Relaxed structures: La2BiTe

Biaxial strain was applied to La2BiTe in the (001) plane. Positive strain is tensile. Indices refer to the conventional cell of the ordered crystal (Cmme). The atoms and the rest of the lattice relaxed, so that the only stress is the imposed one.

La2BiTe (Cmme), relaxed in HSE06:
{"group": "Cmme", "cell": {"a": 9.264, "b": 13.1, "c": 9.248}, "sites": [["Bi", "4a", 0.25, 0, 0], ["Bi", "4g", 0, 0.25, 0.2514], ["La", "4e", 0.25, 0.25, 0], ["La", "4f", 0.25, 0.25, 0.5], ["La", "8m", 0, 0.0012, 0.2484], ["Te", "4b", 0.25, 0, 0.5], ["Te", "4g", 0, 0.25, 0.7489]]}

La2BiTe (Cmme), -0.75% biaxial strain in the (001) plane, relaxed in r2SCAN:
{"group": "Cmme", "cell": {"a": 9.242, "b": 13.067, "c": 9.353}, "sites": [["Bi", "4b", 0.25, 0, 0.5], ["Bi", "4g", 0, 0.25, 0.2486], ["La", "4e", 0.25, 0.25, 0], ["La", "4f", 0.25, 0.25, 0.5], ["La", "8m", 0, 0.0007, 0.2513], ["Te", "4a", 0.25, 0, 0], ["Te", "4g", 0, 0.25, 0.751]]}

La2BiTe (Cmme), -0.75% biaxial strain in the (001) plane, relaxed in PBEsol:
{"group": "Cmme", "cell": {"a": 9.097, "b": 12.861, "c": 9.209}, "sites": [["Bi", "4a", 0.25, 0, 0], ["Bi", "4g", 0, 0.25, 0.251], ["La", "4e", 0.25, 0.25, 0], ["La", "4f", 0.25, 0.25, 0.5], ["La", "8m", 0, 0.0003, 0.7495], ["Te", "4b", 0.25, 0, 0.5], ["Te", "4g", 0, 0.25, 0.7494]]}

La2BiTe (Cmme), -0.75% biaxial strain in the (001) plane, relaxed in HSE06:
{"group": "Cmme", "cell": {"a": 9.193, "b": 13.002, "c": 9.304}, "sites": [["Bi", "4a", 0.25, 0, 0], ["Bi", "4g", 0, 0.25, 0.2513], ["La", "4e", 0.25, 0.25, 0], ["La", "4f", 0.25, 0.25, 0.5], ["La", "8m", 0, 0.001, 0.2485], ["Te", "4b", 0.25, 0, 0.5], ["Te", "4g", 0, 0.25, 0.7489]]}

La2BiTe (Cmme), +0.75% biaxial strain in the (001) plane, relaxed in r2SCAN:
{"group": "Cmme", "cell": {"a": 9.381, "b": 13.264, "c": 9.244}, "sites": [["Bi", "4a", 0.25, 0, 0], ["Bi", "4g", 0, 0.25, 0.2514], ["La", "4e", 0.25, 0.25, 0], ["La", "4f", 0.25, 0.25, 0.5], ["La", "8m", 0, 0.0012, 0.2485], ["Te", "4b", 0.25, 0, 0.5], ["Te", "4g", 0, 0.25, 0.7489]]}

La2BiTe (Cmme), +0.75% biaxial strain in the (001) plane, relaxed in PBEsol:
{"group": "Cmme", "cell": {"a": 9.234, "b": 13.056, "c": 9.096}, "sites": [["Bi", "4b", 0.25, 0, 0.5], ["Bi", "4g", 0, 0.25, 0.249], ["La", "4e", 0.25, 0.25, 0], ["La", "4f", 0.25, 0.25, 0.5], ["La", "8m", 0, 0, 0.7504], ["Te", "4a", 0.25, 0, 0], ["Te", "4g", 0, 0.25, 0.7506]]}

La2BiTe (Cmme), +0.75% biaxial strain in the (001) plane, relaxed in HSE06:
{"group": "Cmme", "cell": {"a": 9.332, "b": 13.198, "c": 9.196}, "sites": [["Bi", "4a", 0.25, 0, 0], ["Bi", "4g", 0, 0.25, 0.2514], ["La", "4e", 0.25, 0.25, 0], ["La", "4f", 0.25, 0.25, 0.5], ["La", "8m", 0, 0.0015, 0.2483], ["Te", "4b", 0.25, 0, 0.5], ["Te", "4g", 0, 0.25, 0.7488]]}

La2BiTe (Cmme), +1.5% biaxial strain in the (001) plane, relaxed in r2SCAN:
{"group": "Cmme", "cell": {"a": 9.451, "b": 13.363, "c": 9.191}, "sites": [["Bi", "4b", 0.25, 0, 0.5], ["Bi", "4g", 0, 0.25, 0.2486], ["La", "4e", 0.25, 0.25, 0], ["La", "4f", 0.25, 0.25, 0.5], ["La", "8m", 0, 0.0015, 0.2516], ["Te", "4a", 0.25, 0, 0], ["Te", "4g", 0, 0.25, 0.7511]]}

La2BiTe (Cmme), +1.5% biaxial strain in the (001) plane, relaxed in PBEsol:
{"group": "Cmme", "cell": {"a": 9.303, "b": 13.153, "c": 9.041}, "sites": [["Bi", "4b", 0.25, 0, 0.5], ["Bi", "4g", 0, 0.25, 0.2489], ["La", "4e", 0.25, 0.25, 0], ["La", "4f", 0.25, 0.25, 0.5], ["La", "8m", 0, 0.0002, 0.2497], ["Te", "4a", 0.25, 0, 0], ["Te", "4g", 0, 0.25, 0.7506]]}

La2BiTe (Cmme), +1.5% biaxial strain in the (001) plane, relaxed in HSE06:
{"group": "Cmme", "cell": {"a": 9.402, "b": 13.297, "c": 9.144}, "sites": [["Bi", "4b", 0.25, 0, 0.5], ["Bi", "4g", 0, 0.25, 0.2486], ["La", "4e", 0.25, 0.25, 0], ["La", "4f", 0.25, 0.25, 0.5], ["La", "8m", 0, 0.0019, 0.2518], ["Te", "4a", 0.25, 0, 0], ["Te", "4g", 0, 0.25, 0.7512]]}

La2BiTe (Cmme), +1.5% biaxial strain in the (001) plane, other dimensions held, relaxed in r2SCAN:
{"group": "Cmme", "cell": {"a": 9.451, "b": 13.363, "c": 9.297}, "sites": [["Bi", "4b", 0.25, 0, 0.5], ["Bi", "4g", 0, 0.25, 0.2485], ["La", "4e", 0.25, 0.25, 0], ["La", "4f", 0.25, 0.25, 0.5], ["La", "8m", 0, 0.0016, 0.2519], ["Te", "4a", 0.25, 0, 0], ["Te", "4g", 0, 0.25, 0.7512]]}

La2BiTe (Cmme), +1.5% biaxial strain in the (001) plane, other dimensions held, relaxed in PBEsol:
{"group": "Cmme", "cell": {"a": 9.303, "b": 13.153, "c": 9.152}, "sites": [["Bi", "4b", 0.25, 0, 0.5], ["Bi", "4g", 0, 0.25, 0.2489], ["La", "4e", 0.25, 0.25, 0], ["La", "4f", 0.25, 0.25, 0.5], ["La", "8m", 0, 0.0002, 0.25], ["Te", "4a", 0.25, 0, 0], ["Te", "4g", 0, 0.25, 0.7507]]}

La2BiTe (Cmme), +1.5% biaxial strain in the (001) plane, other dimensions held, relaxed in HSE06:
{"group": "Cmme", "cell": {"a": 9.402, "b": 13.297, "c": 9.249}, "sites": [["Bi", "4b", 0.25, 0, 0.5], ["Bi", "4g", 0, 0.25, 0.2485], ["La", "4e", 0.25, 0.25, 0], ["La", "4f", 0.25, 0.25, 0.5], ["La", "8m", 0, 0.0019, 0.2522], ["Te", "4a", 0.25, 0, 0], ["Te", "4g", 0, 0.25, 0.7513]]}
